Relaxed structures: Si4CGe3

One point defect at a time was put into Si4CGe3: Si vacancy (site 1 of 4); C-on-Si antisite (site 2 of 4); Si vacancy (site 3 of 4). The perfect cell has 32 atoms. Its lattice was held, and the atoms relaxed.

Si4CGe3 (R3m), relaxed in PBEsol (VASP):
{"group": "R3m", "cell": {"a": 3.719, "c": 36.809}, "sites": [["C", "3a", 0, 0, 0.8111], ["Ge", "3a", 0, 0, 0.0678], ["Ge", "3a", 0, 0, 0.3122], ["Ge", "3a", 0, 0, 0.5566], ["Si", "3a", 0, 0, 0.0034], ["Si", "3a", 0, 0, 0.2475], ["Si", "3a", 0, 0, 0.4919], ["Si", "3a", 0, 0, 0.7595]]}

A neutral Si vacancy (site 1 of 4) in Si4CGe3 (R3m), 32-atom cell, relaxed in PBEsol (VASP):
{"group": "R3m", "cell": {"a": 7.438, "c": 36.809}, "sites": [["C", "3a", 0, 0, 0.1895], ["C", "9b", 0.1685, 0.337, 0.5227], ["Ge", "3a", 0, 0, 0.4417], ["Ge", "3a", 0, 0, 0.6868], ["Ge", "3a", 0, 0, 0.9416], ["Ge", "9b", 0.047, 0.5235, 0.6853], ["Ge", "9b", 0.1673, 0.3346, 0.7765], ["Ge", "9b", 0.1689, 0.3377, 0.2662], ["Si", "3a", 0, 0, 0.241], ["Si", "3a", 0, 0, 0.5074], ["Si", "3a", 0, 0, 0.7518], ["Si", "9b", 0.0025, 0.5012, 0.7506], ["Si", "9b", 0.0031, 0.5016, 0.5079], ["Si", "9b", 0.0065, 0.5033, 0.9976], ["Si", "9b", 0.1743, 0.3485, 0.5744]]}

A neutral C-on-Si antisite (site 2 of 4) in Si4CGe3 (R3m), 32-atom cell, relaxed in PBEsol (VASP):
{"group": "R3m", "cell": {"a": 7.438, "c": 36.809}, "sites": [["C", "3a", 0, 0, 0.1871], ["C", "3a", 0, 0, 0.7522], ["C", "9b", 0.1774, 0.3549, 0.5221], ["Ge", "3a", 0, 0, 0.4442], ["Ge", "3a", 0, 0, 0.6957], ["Ge", "3a", 0, 0, 0.9341], ["Ge", "9b", 0.0349, 0.5175, 0.4401], ["Ge", "9b", 0.1679, 0.3358, 0.2657], ["Ge", "9b", 0.1687, 0.3375, 0.0214], ["Si", "3a", 0, 0, 0.2394], ["Si", "3a", 0, 0, 0.5093], ["Si", "3a", 0, 0, 0.9983], ["Si", "9b", 0.024, 0.512, 0.5063], ["Si", "9b", 0.1671, 0.3343, 0.0862], ["Si", "9b", 0.1686, 0.3373, 0.5736], ["Si", "9b", 0.1712, 0.3424, 0.3312]]}

A neutral Si vacancy (site 3 of 4) in Si4CGe3 (R3m), 32-atom cell, relaxed in PBEsol (VASP):
{"group": "R3m", "cell": {"a": 7.438, "c": 36.809}, "sites": [["C", "3a", 0, 0, 0.6867], ["C", "9b", 0.2044, 0.4087, 0.0232], ["Ge", "3a", 0, 0, 0.1856], ["Ge", "3a", 0, 0, 0.4372], ["Ge", "3a", 0, 0, 0.9587], ["Ge", "9b", 0.0037, 0.5018, 0.43], ["Ge", "9b", 0.1676, 0.3351, 0.2748], ["Ge", "9b", 0.1713, 0.3427, 0.5227], ["Si", "3a", 0, 0, 0.25], ["Si", "3a", 0, 0, 0.5018], ["Si", "3a", 0, 0, 0.7372], ["Si", "9b", 0.0019, 0.5009, 0.495], ["Si", "9b", 0.0274, 0.5137, 0.0062], ["Si", "9b", 0.1706, 0.3411, 0.0715], ["Si", "9b", 0.18, 0.36, 0.5881]]}
